Computed properties of Y2HfNbO7 (Cm)

Y2HfNbO7 was built from Y2HfTiO7 (Cm; itself made from La2Ti2O7 by substitution) by replacing Ti by Nb.

How was it computed?
Structure relaxed by PBE in a DFT program. Relaxed separately: the machine-learned potential MACE-MPA-0 and r2SCAN.

Computing times, on virtual CPUs of a shared Intel Xeon (Granite Rapids) server
Method | k-points | One run
PBE | 8×5×8 | 3 min on 8 CPUs
r2SCAN | 8×5×8 | 2.3 min on 8 CPUs
HSEsol | 5×3×5 | 8.1 min on 12 CPUs
MACE-MPA-0 | n/a | under 1 s on 1 CPU
One run is the wall time to compute the 22-atom cell from scratch, at fixed geometry with those k-points, plus any analysis of its bands, orbitals and charges, which differs between methods.

An atom moved by 0.9 Å as the cell relaxed, so its bonds may not be those that it was built with. A machine-learned potential finds that this structure, once disturbed, distorts and gains at least 76 meV per atom. The density of states is a broadened average over interpolated bands, and can be 20% or more from the value at the Fermi level itself.

Where are the atoms?
The crystal is monoclinic (Cm). Its primitive cell in extended XYZ format, in Å:
22
Lattice="0 3.9535 0 0.0804 0 5.5346 13.9157 -1.9768 0.1367" pbc="T T T"
O 6.007 0 2.65
O 8.058 1.977 5.605
O 3.049 0 2.764
O 10.871 1.977 0.266
O 4.143 1.977 0.917
O 9.744 0 4.28
O 1.184 1.977 4.421
O 12.625 0 1.384
O 0.515 0 2.071
O 13.368 1.977 4.989
O 11.353 1.977 3.083
O 2.501 0 0.151
O 8.143 1.977 2.809
O 6.118 0 5.415
Nb 9.691 1.977 4.266
Nb 12.496 1.977 1.47
Y 6.39 1.977 4.17
Y 7.812 0 1.347
Y 1.823 1.977 1.089
Y 12.19 0 4.581
Hf 4.46 0 1.287
Hf 1.425 0 3.97

What does the calculation predict?
Property | PBE | MACE-MPA-0 | r2SCAN
Formation energy (eV/atom) | −3.159 | −3.329 | −3.449
Volume per atom (Å³) | 13.84 | 13.80 | 13.51
Density of states within 0.4 eV of E_F (states/eV per atom) | 0.15 | n/a | 0.15

It has no band gap in PBE, and the states at the Fermi level are mainly Nb d.

What is known of its stability?
At 0 K, MACE-MPA-0 finds it unstable, with imaginary vibration at the zone centre (down to 35i cm⁻¹).